Relaxed structures: LiCuClBr

Films of LiCuClBr with (11-20) faces were cut to different thicknesses. Each has the bulk's composition, and bare surfaces. Indices refer to the conventional cell of the ordered crystal (P3m1). The in-plane lattice was held at the bulk's, and all atoms relaxed.

The (11-20) surface of LiCuClBr (P3m1), 3.9 Å film, relaxed in PBEsol:
8
Lattice="6.4161 0 0 0 6.7063 0 0 0 14.9456" pbc="T T F"
Br 6.243 5.678 6.247
Cl 3.152 3.334 6.468
Li 0.933 3.643 6.968
Cu 4.108 5.228 7.129
Cu 4.108 1.875 7.816
Li 0.933 0.289 7.978
Cl 3.152 6.687 8.478
Br 6.243 2.325 8.699

The (11-20) surface of LiCuClBr (P3m1), 5.8 Å film, relaxed in PBEsol:
12
Lattice="6.4161 0 0 0 6.7063 0 0 0 16.8912" pbc="T T F"
Br 6.275 5.676 6.292
Cl 3.235 3.242 6.361
Li 0.972 3.549 6.627
Cu 4.145 5.134 7.182
Cl 3.138 0.002 8.446
Br 6.307 2.274 8.446
Cu 3.877 2.86 8.446
Li 0.733 6.605 8.446
Cu 4.145 5.134 9.709
Li 0.972 3.549 10.264
Cl 3.235 3.242 10.53
Br 6.275 5.676 10.599

The (11-20) surface of LiCuClBr (P3m1), 7.8 Å film, relaxed in PBEsol:
16
Lattice="6.4161 0 0 0 6.7063 0 0 0 18.8367" pbc="T T F"
Br 6.233 5.623 6.258
Cl 3.233 3.209 6.422
Li 0.992 3.557 6.673
Cu 4.137 5.072 7.244
Li 0.802 6.617 8.274
Cl 3.178 0.02 8.389
Br 6.341 2.237 8.454
Cu 3.957 2.727 8.473
Cl 3.178 3.373 10.447
Br 6.341 5.59 10.383
Cu 3.957 6.08 10.364
Li 0.802 3.264 10.562
Cu 4.137 1.718 11.593
Li 0.992 0.204 12.164
Cl 3.233 6.563 12.415
Br 6.233 2.269 12.579

The (11-20) surface of LiCuClBr (P3m1), 9.7 Å film, relaxed in PBEsol:
20
Lattice="6.4161 0 0 0 6.7063 0 0 0 20.7823" pbc="T T F"
Br 6.177 5.644 6.331
Cl 3.186 3.338 6.463
Li 0.924 3.564 6.595
Cu 4.12 5.114 7.456
Li 0.888 6.607 8.291
Br 6.357 2.204 8.378
Cu 3.974 2.569 8.397
Cl 3.231 0.111 8.58
Li 0.853 3.276 10.391
Cl 3.214 3.341 10.391
Cu 3.992 5.51 10.391
Br 6.408 5.575 10.391
Cl 3.231 0.111 12.202
Br 6.357 2.204 12.405
Cu 3.974 2.569 12.385
Li 0.888 6.607 12.491
Cu 4.12 5.114 13.326
Li 0.924 3.564 14.187
Cl 3.186 3.338 14.32
Br 6.177 5.644 14.451
